Relaxed structures: LiAuCu

The amount of Al in LiAuCu was varied, by putting it in place of one Li atom in cells of 36, 24 and 12 atoms. In each cell the atoms and the lattice relaxed.

LiAuCu (Imma), relaxed in PBE (Quantum ESPRESSO):
{"group": "Imma", "cell": {"a": 4.919, "b": 5.511, "c": 7.257}, "sites": [["Au", "4a", 0, 0, 0], ["Cu", "4c", 0.25, 0.25, 0.25], ["Li", "4e", 0, 0.25, 0.6237]]}

LiAuCu (Imma), relaxed in r2SCAN (VASP):
{"group": "Imma", "cell": {"a": 4.863, "b": 5.464, "c": 7.178}, "sites": [["Au", "4a", 0, 0, 0], ["Cu", "4c", 0.25, 0.25, 0.25], ["Li", "4e", 0, 0.25, 0.6247]]}

LiAuCu (Imma), relaxed in AM05 (SIESTA):
{"group": "Imma", "cell": {"a": 4.831, "b": 5.464, "c": 7.142}, "sites": [["Au", "4a", 0, 0, 0], ["Cu", "4c", 0.25, 0.25, 0.25], ["Li", "4e", 0, 0.25, 0.6242]]}

Al substituting for Li in LiAuCu (Imma), 8.33% Al, relaxed in PBE (Quantum ESPRESSO):
36
Lattice="-4.9053 0 7.2178 -4.9016 0 -7.2152 -2.4508 -8.3155 -3.6076" pbc="T T T"
Cu -6.141 -6.93 -9.028
Au -9.738 -8.312 -7.179
Au -4.967 -5.542 -7.202
Al -7.345 -6.93 -6.469
Cu -8.576 -4.14 -5.382
Cu -6.136 -4.137 -5.404
Li -9.789 -6.93 -4.49
Li -4.917 -6.93 -4.501
Li -4.906 -1.43 -4.516
Au -7.342 -8.307 -3.607
Au -2.461 -8.314 -3.621
Au -7.342 -5.552 -3.607
Au -2.461 -5.545 -3.621
Au -7.35 -2.768 -3.592
Au -2.516 -0.002 -3.594
Li -9.805 -4.154 -2.707
Li -4.905 -4.164 -2.705
Cu -8.576 -6.93 -1.775
Cu -6.123 -6.93 -1.767
Cu -3.66 -6.93 -1.797
Cu -8.585 -1.376 -1.809
Cu -6.125 -1.404 -1.774
Cu -3.685 -1.407 -1.796
Li -7.351 -4.205 -0.897
Li -2.456 -4.113 -0.909
Au -4.837 -5.547 0.036
Au -9.813 -2.767 -0.01
Au -4.899 -2.776 0.016
Li -7.359 -6.93 0.901
Li -7.354 -1.389 0.9
Li -2.454 -1.38 0.903
Cu -8.584 -4.161 1.786
Cu -6.134 -4.167 1.799
Li -4.9 -1.338 2.711
Au -7.362 -2.777 3.597
Cu -6.133 -1.382 5.394

Al substituting for Li in LiAuCu (Imma), 8.33% Al, relaxed in AM05 (SIESTA):
36
Lattice="-4.8237 0 7.1035 -4.8232 0 -7.1031 -2.4116 -8.2258 -3.5516" pbc="T T T"
Cu -6.042 -6.855 -8.88
Au -9.595 -8.223 -7.077
Au -4.876 -8.223 -7.085
Au -4.876 -5.487 -7.085
Al -7.231 -6.855 -6.28
Cu -8.439 -4.101 -5.314
Cu -6.037 -4.092 -5.33
Li -4.827 -1.398 -4.451
Li -9.66 -6.855 -4.415
Li -4.807 -6.855 -4.421
Au -7.226 -8.211 -3.575
Au -7.226 -5.499 -3.575
Au -2.419 -5.482 -3.555
Au -7.236 -2.744 -3.538
Li -9.643 -4.113 -2.664
Li -4.829 -4.115 -2.66
Cu -8.438 -6.855 -1.76
Cu -6.024 -6.855 -1.755
Cu -3.598 -6.855 -1.761
Cu -8.444 -1.359 -1.782
Cu -6.027 -1.383 -1.762
Cu -3.625 -1.392 -1.778
Li -7.232 -4.151 -0.89
Li -2.415 -4.085 -0.899
Au -4.771 -5.487 0.026
Au -9.646 -2.743 -0.017
Au -4.824 -2.74 0.013
Au -0.008 -0.002 -0.004
Li -7.238 -6.855 0.881
Li -7.231 -1.371 0.888
Li -2.417 -1.368 0.891
Cu -8.442 -4.117 1.76
Cu -6.033 -4.125 1.769
Li -4.82 -1.333 2.662
Au -7.235 -2.741 3.535
Cu -6.03 -1.367 5.311

Al substituting for Li in LiAuCu (Imma), 12.5% Al, relaxed in PBE (Quantum ESPRESSO):
{"group": "Fmm2", "cell": {"a": 9.818, "b": 11.093, "c": 14.384}, "sites": [["Al", "4a", 0, 0, 0.4299], ["Au", "8c", 0, 0.124, 0.6232], ["Au", "8c", 0, 0.125, 0.1255], ["Au", "16e", 0.2448, 0.1249, 0.3762], ["Cu", "8d", 0.1231, 0, 0.2511], ["Cu", "8d", 0.1251, 0, 0.7509], ["Cu", "16e", 0.1244, 0.2484, 0], ["Li", "4a", 0, 0, 0.9372], ["Li", "8b", 0.25, 0.25, 0.1879], ["Li", "8c", 0, 0.2435, 0.8125], ["Li", "8d", 0.2499, 0, 0.0631]]}

Al substituting for Li in LiAuCu (Imma), 12.5% Al, relaxed in AM05 (SIESTA):
{"group": "Fmm2", "cell": {"a": 9.648, "b": 10.972, "c": 14.175}, "sites": [["Al", "4a", 0, 0, 0.4332], ["Au", "8c", 0, 0.1236, 0.6224], ["Au", "8c", 0, 0.1254, 0.1256], ["Au", "16e", 0.245, 0.1248, 0.3761], ["Cu", "8d", 0.1231, 0, 0.251], ["Cu", "8d", 0.1251, 0, 0.7505], ["Cu", "16e", 0.1244, 0.2484, 0.9996], ["Li", "4a", 0, 0, 0.9372], ["Li", "8b", 0.25, 0.25, 0.1881], ["Li", "8c", 0, 0.2444, 0.8121], ["Li", "8d", 0.2479, 0, 0.0636]]}

Al substituting for Li in LiAuCu (Imma), 25% Al, relaxed in PBE (Quantum ESPRESSO):
12
Lattice="-4.8519 -0.006 0.0002 -0.0068 -5.5042 -0.0608 -0.0003 0.0772 7.2665" pbc="T T T"
Au -0.004 -2.47 0.185
Li -2.425 -1.18 0.86
Cu -3.626 -4.102 1.786
Cu -1.164 -4.139 1.811
Li -4.848 -1.636 2.809
Au -2.441 -0.219 3.446
Au -2.384 -2.973 3.858
Al -4.839 -4.461 4.293
Cu -3.66 -1.325 5.422
Cu -1.216 -1.276 5.447
Li -2.411 -3.806 6.434
Au -4.834 -5.124 6.954
